Relaxed structures: W2Mo5C7

The amount of Ta in W2Mo5C7 was varied, by putting it in place of one Mo atom (site 1 of 3) in cells of 42 and 14 atoms. In each cell the atoms and the lattice relaxed.

W2Mo5C7 (P-6m2), relaxed in PBEsol (our DFT code):
{"group": "P-6m2", "cell": {"a": 2.893, "c": 19.685}, "sites": [["C", "1d", "1/3", "2/3", 0.5], ["C", "2h", "1/3", "2/3", 0.0713], ["C", "2h", "1/3", "2/3", 0.2139], ["C", "2h", "1/3", "2/3", 0.3573], ["Mo", "1a", 0, 0, 0], ["Mo", "2g", 0, 0, 0.1425], ["Mo", "2g", 0, 0, 0.4288], ["W", "2g", 0, 0, 0.2856]]}

W2Mo5C7 (P-6m2), relaxed in rev-vdW-DF2 (Quantum ESPRESSO):
{"group": "P-6m2", "cell": {"a": 2.908, "c": 19.794}, "sites": [["C", "1d", "1/3", "2/3", 0.5], ["C", "2h", "1/3", "2/3", 0.0713], ["C", "2h", "1/3", "2/3", 0.2139], ["C", "2h", "1/3", "2/3", 0.3573], ["Mo", "1a", 0, 0, 0], ["Mo", "2g", 0, 0, 0.1424], ["Mo", "2g", 0, 0, 0.4288], ["W", "2g", 0, 0, 0.2856]]}

W2Mo5C7 (P-6m2), relaxed in r2SCAN+SOC (our DFT code):
{"group": "P-6m2", "cell": {"a": 2.911, "c": 19.767}, "sites": [["C", "1d", "1/3", "2/3", 0.5], ["C", "2h", "1/3", "2/3", 0.0713], ["C", "2h", "1/3", "2/3", 0.2142], ["C", "2h", "1/3", "2/3", 0.3571], ["Mo", "1a", 0, 0, 0], ["Mo", "2g", 0, 0, 0.1426], ["Mo", "2g", 0, 0, 0.4287], ["W", "2g", 0, 0, 0.2856]]}

W2Mo5C7 (P-6m2), relaxed in HSE06 (our DFT code):
{"group": "P-6m2", "cell": {"a": 2.892, "c": 19.66}, "sites": [["C", "1d", "1/3", "2/3", 0.5], ["C", "2h", "1/3", "2/3", 0.0712], ["C", "2h", "1/3", "2/3", 0.2137], ["C", "2h", "1/3", "2/3", 0.3575], ["Mo", "1a", 0, 0, 0], ["Mo", "2g", 0, 0, 0.1424], ["Mo", "2g", 0, 0, 0.4288], ["W", "2g", 0, 0, 0.2856]]}

W2Mo5C7 (P-6m2), relaxed in HSE12s (our DFT code):
{"group": "P-6m2", "cell": {"a": 2.885, "c": 19.606}, "sites": [["C", "1d", "1/3", "2/3", 0.5], ["C", "2h", "1/3", "2/3", 0.0712], ["C", "2h", "1/3", "2/3", 0.2137], ["C", "2h", "1/3", "2/3", 0.3575], ["Mo", "1a", 0, 0, 0], ["Mo", "2g", 0, 0, 0.1424], ["Mo", "2g", 0, 0, 0.4288], ["W", "2g", 0, 0, 0.2856]]}

Ta substituting for Mo (site 1 of 3) in W2Mo5C7 (P-6m2), 6.67% Ta, relaxed in r2SCAN (our DFT code):
{"group": "P31m", "cell": {"a": 5.051, "c": 19.791}, "sites": [["C", "3c", 0, 0.3332, 0.2145], ["C", "3c", 0, 0.3332, 0.4996], ["C", "3c", 0, 0.3334, 0.3571], ["C", "3c", 0, 0.3339, 0.642], ["C", "3c", 0, 0.334, 0.0722], ["C", "3c", 0, 0.3354, 0.7842], ["C", "3c", 0, 0.3358, 0.9305], ["Mo", "1a", 0, 0, 0.0006], ["Mo", "1a", 0, 0, 0.1429], ["Mo", "1a", 0, 0, 0.4286], ["Mo", "1a", 0, 0, 0.5709], ["Mo", "2b", "1/3", "2/3", 0.0005], ["Mo", "2b", "1/3", "2/3", 0.1429], ["Mo", "2b", "1/3", "2/3", 0.4286], ["Mo", "2b", "1/3", "2/3", 0.5709], ["Mo", "2b", "1/3", "2/3", 0.8574], ["Ta", "1a", 0, 0, 0.8574], ["W", "1a", 0, 0, 0.2857], ["W", "1a", 0, 0, 0.7137], ["W", "2b", "1/3", "2/3", 0.2858], ["W", "2b", "1/3", "2/3", 0.7138]]}

Ta substituting for Mo (site 1 of 3) in W2Mo5C7 (P-6m2), 6.67% Ta, relaxed in PBEsol (our DFT code):
{"group": "P31m", "cell": {"a": 5.02, "c": 19.716}, "sites": [["C", "3c", 0, 0.6637, 0.0695], ["C", "3c", 0, 0.6641, 0.2156], ["C", "3c", 0, 0.6661, 0.9279], ["C", "3c", 0, 0.6662, 0.3581], ["C", "3c", 0, 0.6667, 0.6427], ["C", "3c", 0, 0.6668, 0.5004], ["C", "3c", 0, 0.6668, 0.7857], ["Mo", "1a", 0, 0, 0.4292], ["Mo", "1a", 0, 0, 0.5714], ["Mo", "1a", 0, 0, 0.8571], ["Mo", "1a", 0, 0, 0.9994], ["Mo", "2b", "1/3", "2/3", 0.1425], ["Mo", "2b", "1/3", "2/3", 0.4291], ["Mo", "2b", "1/3", "2/3", 0.5714], ["Mo", "2b", "1/3", "2/3", 0.8572], ["Mo", "2b", "1/3", "2/3", 0.9994], ["Ta", "1a", 0, 0, 0.1425], ["W", "1a", 0, 0, 0.2863], ["W", "1a", 0, 0, 0.7143], ["W", "2b", "1/3", "2/3", 0.2862], ["W", "2b", "1/3", "2/3", 0.7142]]}

Ta substituting for Mo (site 1 of 3) in W2Mo5C7 (P-6m2), 6.67% Ta, relaxed in r2SCAN+SOC (our DFT code):
{"group": "P31m", "cell": {"a": 5.05, "c": 19.791}, "sites": [["C", "3c", 0, 0.6643, 0.0695], ["C", "3c", 0, 0.6646, 0.2159], ["C", "3c", 0, 0.6661, 0.9278], ["C", "3c", 0, 0.6661, 0.358], ["C", "3c", 0, 0.6666, 0.6429], ["C", "3c", 0, 0.6668, 0.5004], ["C", "3c", 0, 0.6668, 0.7854], ["Mo", "1a", 0, 0, 0.4291], ["Mo", "1a", 0, 0, 0.5714], ["Mo", "1a", 0, 0, 0.8571], ["Mo", "1a", 0, 0, 0.9994], ["Mo", "2b", "1/3", "2/3", 0.1426], ["Mo", "2b", "1/3", "2/3", 0.429], ["Mo", "2b", "1/3", "2/3", 0.5714], ["Mo", "2b", "1/3", "2/3", 0.8571], ["Mo", "2b", "1/3", "2/3", 0.9995], ["Ta", "1a", 0, 0, 0.1426], ["W", "1a", 0, 0, 0.2863], ["W", "1a", 0, 0, 0.7143], ["W", "2b", "1/3", "2/3", 0.2862], ["W", "2b", "1/3", "2/3", 0.7142]]}

Ta substituting for Mo (site 1 of 3) in W2Mo5C7 (P-6m2), 6.67% Ta, relaxed in HSE06 (our DFT code):
{"group": "P31m", "cell": {"a": 5.018, "c": 19.693}, "sites": [["C", "3c", 0, 0.6636, 0.0691], ["C", "3c", 0, 0.664, 0.2157], ["C", "3c", 0, 0.666, 0.9278], ["C", "3c", 0, 0.6661, 0.3585], ["C", "3c", 0, 0.6665, 0.6425], ["C", "3c", 0, 0.6669, 0.5005], ["C", "3c", 0, 0.6669, 0.7858], ["Mo", "1a", 0, 0, 0.4292], ["Mo", "1a", 0, 0, 0.5713], ["Mo", "1a", 0, 0, 0.8572], ["Mo", "1a", 0, 0, 0.9993], ["Mo", "2b", "1/3", "2/3", 0.1424], ["Mo", "2b", "1/3", "2/3", 0.4292], ["Mo", "2b", "1/3", "2/3", 0.5714], ["Mo", "2b", "1/3", "2/3", 0.8572], ["Mo", "2b", "1/3", "2/3", 0.9994], ["Ta", "1a", 0, 0, 0.1425], ["W", "1a", 0, 0, 0.2863], ["W", "1a", 0, 0, 0.7143], ["W", "2b", "1/3", "2/3", 0.2862], ["W", "2b", "1/3", "2/3", 0.7142]]}

Ta substituting for Mo (site 1 of 3) in W2Mo5C7 (P-6m2), 6.67% Ta, relaxed in HSE12s (our DFT code):
{"group": "P31m", "cell": {"a": 5.007, "c": 19.641}, "sites": [["C", "3c", 0, 0.6635, 0.0691], ["C", "3c", 0, 0.6639, 0.2157], ["C", "3c", 0, 0.666, 0.9277], ["C", "3c", 0, 0.6661, 0.3585], ["C", "3c", 0, 0.6666, 0.6425], ["C", "3c", 0, 0.6668, 0.5005], ["C", "3c", 0, 0.6668, 0.7858], ["Mo", "1a", 0, 0, 0.4292], ["Mo", "1a", 0, 0, 0.5713], ["Mo", "1a", 0, 0, 0.8572], ["Mo", "1a", 0, 0, 0.9993], ["Mo", "2b", "1/3", "2/3", 0.1424], ["Mo", "2b", "1/3", "2/3", 0.4292], ["Mo", "2b", "1/3", "2/3", 0.5714], ["Mo", "2b", "1/3", "2/3", 0.8572], ["Mo", "2b", "1/3", "2/3", 0.9994], ["Ta", "1a", 0, 0, 0.1424], ["W", "1a", 0, 0, 0.2863], ["W", "1a", 0, 0, 0.7143], ["W", "2b", "1/3", "2/3", 0.2862], ["W", "2b", "1/3", "2/3", 0.7142]]}

Ta substituting for Mo (site 1 of 3) in W2Mo5C7 (P-6m2), 20% Ta, relaxed in r2SCAN (our DFT code):
14
Lattice="2.9275 0 0 -1.4638 2.5353 0 0 0 19.8334" pbc="T T T"
Mo 0 0 0.031
C 0 1.69 1.459
Mo 0 0 2.847
C 0 1.69 4.268
W 0 0 5.672
C 0 1.69 7.083
Mo 0 0 8.496
C 0 1.69 9.896
Mo 0 0 11.31
C 0 1.69 12.705
W 0 0 14.136
C 0 1.69 15.501
Ta 0 0 17.006
C 0 1.69 18.506

Ta substituting for Mo (site 1 of 3) in W2Mo5C7 (P-6m2), 20% Ta, relaxed in PBEsol (our DFT code):
14
Lattice="2.9097 0 0 -1.4548 2.5199 0 0 0 19.758" pbc="T T T"
Mo 0 0 0.034
C 0 1.68 1.452
Mo 0 0 2.837
C 0 1.68 4.248
W 0 0 5.651
C 0 1.68 7.059
Mo 0 0 8.464
C 0 1.68 9.859
Mo 0 0 11.265
C 0 1.68 12.654
W 0 0 14.08
C 0 1.68 15.444
Ta 0 0 16.942
C 0 1.68 18.438

Ta substituting for Mo (site 1 of 3) in W2Mo5C7 (P-6m2), 20% Ta, relaxed in rev-vdW-DF2 (Quantum ESPRESSO):
14
Lattice="2.9247 0 0 -1.4624 2.5329 0 0 0 19.8662" pbc="T T T"
Mo 0 0 0.034
C 0 1.689 1.459
Mo 0 0 2.851
C 0 1.689 4.27
W 0 0 5.682
C 0 1.689 7.098
Mo 0 0 8.511
C 0 1.689 9.913
Mo 0 0 11.327
C 0 1.689 12.723
W 0 0 14.158
C 0 1.689 15.531
Ta 0 0 17.035
C 0 1.689 18.538

Ta substituting for Mo (site 1 of 3) in W2Mo5C7 (P-6m2), 20% Ta, relaxed in r2SCAN+SOC (our DFT code):
14
Lattice="2.927 0 0 -1.4635 2.5349 0 0 0 19.8292" pbc="T T T"
Mo 0 0 0.03
C 0 1.69 1.458
Mo 0 0 2.846
C 0 1.69 4.267
W 0 0 5.671
C 0 1.69 7.081
Mo 0 0 8.494
C 0 1.69 9.895
Mo 0 0 11.309
C 0 1.69 12.704
W 0 0 14.134
C 0 1.69 15.499
Ta 0 0 17.001
C 0 1.69 18.501

Ta substituting for Mo (site 1 of 3) in W2Mo5C7 (P-6m2), 20% Ta, relaxed in HSE06 (our DFT code):
14
Lattice="2.91 0 0 -1.455 2.5201 0 0 0 19.7426" pbc="T T T"
Mo 0 0 0.036
C 0 1.68 1.457
Mo 0 0 2.835
C 0 1.68 4.243
W 0 0 5.647
C 0 1.68 7.057
Mo 0 0 8.458
C 0 1.68 9.849
Mo 0 0 11.254
C 0 1.68 12.635
W 0 0 14.067
C 0 1.68 15.425
Ta 0 0 16.93
C 0 1.68 18.436

Ta substituting for Mo (site 1 of 3) in W2Mo5C7 (P-6m2), 20% Ta, relaxed in HSE12s (our DFT code):
14
Lattice="2.9042 0 0 -1.4521 2.5151 0 0 0 19.691" pbc="T T T"
Mo 0 0 0.037
C 0 1.677 1.454
Mo 0 0 2.828
C 0 1.677 4.231
W 0 0 5.632
C 0 1.677 7.039
Mo 0 0 8.435
C 0 1.677 9.822
Mo 0 0 11.223
C 0 1.677 12.599
W 0 0 14.029
C 0 1.677 15.383
Ta 0 0 16.887
C 0 1.677 18.391
